Crystal record: Cu5Al3 (P-6m2)

The starting structure is that of IrAl3 (P6_3/mmc), with half of the Al replaced by Cu and Ir replaced by Cu in one ordered arrangement.

The DFT code relaxed the cell in PBE, with the DFT code's soft PAW datasets, plane waves to 420 eV, Gaussian smearing of 0.1 eV. A copy was also relaxed with the machine-learned potential SevenNet-l3i5.

Computing times, on virtual CPUs of a shared Intel Xeon (Granite Rapids) server
Method | k-points | One run
PBE | 11×11×5 | 76 s on 1 CPU
r2SCAN | 11×11×5 | 78 s on 1 CPU
SevenNet-l3i5 | n/a | under 1 s on 1 CPU
One run is the wall time to compute the 8-atom cell from scratch, at fixed geometry with those k-points, plus any analysis of its bands, orbitals and charges, which differs between methods.

A machine-learned potential finds that this structure, once disturbed, distorts and gains at least 26 meV per atom. The density of states is a broadened average over interpolated bands, and can be 20% or more from the value at the Fermi level itself.

The crystal is hexagonal (P-6m2). Its primitive cell in POSCAR format:
Cu5Al3
1.0
4.1021 0 0
-2.051 3.5525 0
0 0 7.5555
Al Cu
3 5
Direct
0 0 0.5
0.6667 0.3333 0.8245
0.6667 0.3333 0.1755
0 0 0
0.3333 0.6667 0.3341
0.3333 0.6667 0.6659
0.3333 0.6667 0
0.6667 0.3333 0.5

Property | Method and value
Formation energy (eV/atom) | PBE gives −0.141, SevenNet-l3i5 gives −0.140
Volume per atom (Å³) | PBE gives 13.76, SevenNet-l3i5 gives 13.67
Bulk modulus (GPa) | SevenNet-l3i5 gives 120
Density of states at E_F (states/eV per atom) | PBE gives 0.25

It has no band gap in PBE.

At 0 K, SevenNet-l3i5 finds it unstable, with imaginary vibration at the zone centre (down to 72i cm⁻¹).